Relaxed structures: YTaO4

In YTaO4, every Y atom was replaced by Sc or La. Each began in the structure of YTaO4, and the atoms and the lattice relaxed within its symmetry.

YTaO4 (P21/c), relaxed in r2SCAN (VASP):
{"group": "P2_1/c", "cell": {"a": 5.853, "b": 4.961, "c": 5.776, "beta": 110.12}, "sites": [["O", "4e", 0.1211, 0.2148, 0.3159], ["O", "4e", 0.3237, 0.6589, 0.6183], ["Ta", "2a", 0, 0, 0], ["Y", "2d", 0.5, 0, 0.5]]}

LaTaO4 (P21/c), unstable to distortion according to a learned potential, relaxed in r2SCAN (VASP):
{"group": "P2_1/c", "cell": {"a": 5.837, "b": 5.215, "c": 5.753, "beta": 104.82}, "sites": [["La", "2d", 0.5, 0, 0.5], ["O", "4e", 0.1091, 0.2426, 0.2822], ["O", "4e", 0.3196, 0.6359, 0.6019], ["Ta", "2a", 0, 0, 0]]}

LaTaO4 (P21/c), unstable to distortion according to a learned potential, relaxed in PBEsol (GPAW):
{"group": "P2_1/c", "cell": {"a": 5.853, "b": 5.183, "c": 5.769, "beta": 105.84}, "sites": [["La", "2d", 0.5, 0, 0.5], ["O", "4e", 0.1064, 0.2315, 0.2919], ["O", "4e", 0.3222, 0.6338, 0.602], ["Ta", "2a", 0, 0, 0]]}

ScTaO4 (P21/c), held on the lattice of YTaO4, relaxed in r2SCAN (VASP):
{"group": "P2_1/c", "cell": {"a": 5.853, "b": 4.961, "c": 5.775, "beta": 110.12}, "sites": [["O", "4e", 0.1316, 0.2073, 0.3249], ["O", "4e", 0.3265, 0.6743, 0.6304], ["Sc", "2d", 0.5, 0, 0.5], ["Ta", "2a", 0, 0, 0]]}

ScTaO4 (P21/c), held on the lattice of YTaO4, relaxed in PBEsol (GPAW):
{"group": "P2_1/c", "cell": {"a": 5.829, "b": 4.946, "c": 5.761, "beta": 110.45}, "sites": [["O", "4e", 0.1329, 0.206, 0.3264], ["O", "4e", 0.328, 0.6757, 0.6319], ["Sc", "2d", 0.5, 0, 0.5], ["Ta", "2a", 0, 0, 0]]}
